Tetragonal RhPd6Ni2Cu19 from first principles

The starting structure is that of PdCu3 (P4mm), with the Cu on one of its sites replaced by Ni, and the Pd on one of its sites replaced by Rh.

Method
VASP relaxed the atoms and the lattice in PBE, with PBE PAW potentials (Ni_pv, Cu, Rh_pv, Pd), a 520 eV cutoff, Gaussian smearing of 0.1 eV and 7×7×1 k-points along the computed cell's own vectors. The spins are collinear and spin–orbit coupling is left out, so no moment has an orbital part. An atom's moment is the part within a sphere round it, so the atoms' moments needn't add up to the cell's. In a test, such moments on V to Ni lay typically 0.2 to 0.4 μB from measured ordered moments. In a test, a search of spin orders like the one below ended with antiparallel spins for three in four known antiferromagnets, and with parallel ones for seven in eight ferromagnets.

Computing times, on virtual CPUs of a shared server
Method | k-points | Work | Runs | Total CPU time
PBE (VASP) | 7×7×1 | 1 cell of 28 atoms, relaxed | 3 | 6.1 h
A total includes any relaxation, mostly from another method's geometry, and further runs for band edges, spin states, other properties or references, whose cells and meshes can differ.

The PBE formation energy is against the pure elements, each relaxed by the same method, and has no fitted corrections. In a test on known compounds, such values lay typically 0.05 eV per atom from measured enthalpies, and over 0.18 in one case of ten. It doesn't show whether the crystal is stable against other compounds.

Structure
The crystal is tetragonal, P4mm (No. 99), with a = 3.712 Å, c = 25.964 Å. These and the sites are of the conventional cell, and the computed one has 28 atoms.

Element | Site | Position | Spin moment in PBE (μB)
Ni | 2c | 0, 1/2, 0.3561 | 0.58
Cu | 1b | 1/2, 1/2, 0.9983 | 0.00
Cu | 1b | 1/2, 1/2, 0.2863 | 0.02
Cu | 2c | 0, 1/2, 0.6391 | 0.00
Cu | 2c | 0, 1/2, 0.9267 | 0.00
Cu | 1a | 0, 0, 0.5683 | 0.00
Cu | 2c | 0, 1/2, 0.7831 | 0.00
Cu | 2c | 0, 1/2, 0.2140 | 0.01
Cu | 2c | 0, 1/2, 0.4978 | 0.00
Cu | 2c | 0, 1/2, 0.0702 | 0.00
Cu | 1a | 0, 0, 0.7111 | 0.00
Cu | 1b | 1/2, 1/2, 0.1423 | 0.01
Cu | 1a | 0, 0, 0.8550 | 0.00
Cu | 1b | 1/2, 1/2, 0.4257 | 0.01
Rh | 1b | 1/2, 1/2, 0.5680 | 0.03
Pd | 1a | 0, 0, 0.4260 | 0.09
Pd | 1a | 0, 0, 0.1419 | 0.01
Pd | 1b | 1/2, 1/2, 0.7115 | 0.00
Pd | 1b | 1/2, 1/2, 0.8551 | 0.00
Pd | 1a | 0, 0, 0.9983 | 0.01
Pd | 1a | 0, 0, 0.2858 | 0.08

Results
Property | Method and value
Net spin moment of the 28-atom cell | PBE gives 1.42 μB
Formation energy | PBE gives −0.062 eV/atom
Volume | PBE gives 12.78 Å³ per atom

In PBE the state given has parallel spins, and no gap or one of under 0.1 eV. Its spins started with sizes of 1.5 μB on Ni. The crystal was first relaxed from a start with parallel spins, and one other pattern of signs was then tried at that geometry. The first state is the one given. The other had antiparallel spins that cancel, and lay 24 meV per atom of Ni above it. An order that wasn't tried may lie lower. The relaxation kept the symmetry of the atoms and their starting spins. Any distortions of under 0.02 Å were then averaged out.